Relaxed structures: Al

In pure Al, every Al atom was replaced by Cu or Sb. Each began in the structure of Al, and the atoms and the lattice relaxed within its symmetry.

Al (P63/mmc), relaxed in PBEsol (VASP):
{"group": "P6_3/mmc", "cell": {"a": 2.841, "c": 4.67}, "sites": [["Al", "2c", "1/3", "2/3", 0.25]]}

Al (P63/mmc), relaxed in AM05 (Quantum ESPRESSO):
{"group": "P6_3/mmc", "cell": {"a": 2.829, "c": 4.678}, "sites": [["Al", "2c", "1/3", "2/3", 0.25]]}

Al (P63/mmc), relaxed in r2SCAN-L (VASP):
{"group": "P6_3/mmc", "cell": {"a": 2.805, "c": 4.618}, "sites": [["Al", "2c", "1/3", "2/3", 0.25]]}

Cu (P63/mmc), relaxed in PBEsol (VASP):
{"group": "P6_3/mmc", "cell": {"a": 2.525, "c": 4.117}, "sites": [["Cu", "2c", "1/3", "2/3", 0.25]]}

Cu (P63/mmc), relaxed in r2SCAN-L (VASP):
{"group": "P6_3/mmc", "cell": {"a": 2.556, "c": 4.17}, "sites": [["Cu", "2c", "1/3", "2/3", 0.25]]}

Cu (P63/mmc), relaxed in HSE06 (VASP):
{"group": "P6_3/mmc", "cell": {"a": 2.573, "c": 4.184}, "sites": [["Cu", "2c", "1/3", "2/3", 0.25]]}

Sb (P63/mmc), unstable to distortion according to a learned potential, relaxed in AM05 (Quantum ESPRESSO):
{"group": "P6_3/mmc", "cell": {"a": 3.398, "c": 5.206}, "sites": [["Sb", "2c", "1/3", "2/3", 0.25]]}

Sb (P63/mmc), unstable to distortion according to a learned potential, relaxed in HSE06 (VASP) (doubtful: it relaxed to a cell whose proportions differ from the given one's by over 8%):
{"group": "P6_3/mmc", "cell": {"a": 3.328, "c": 5.513}, "sites": [["Sb", "2c", "1/3", "2/3", 0.25]]}

Sb (P63/mmc), unstable to distortion according to a learned potential, relaxed in LDA (SIESTA):
{"group": "P6_3/mmc", "cell": {"a": 3.42, "c": 5.258}, "sites": [["Sb", "2c", "1/3", "2/3", 0.25]]}
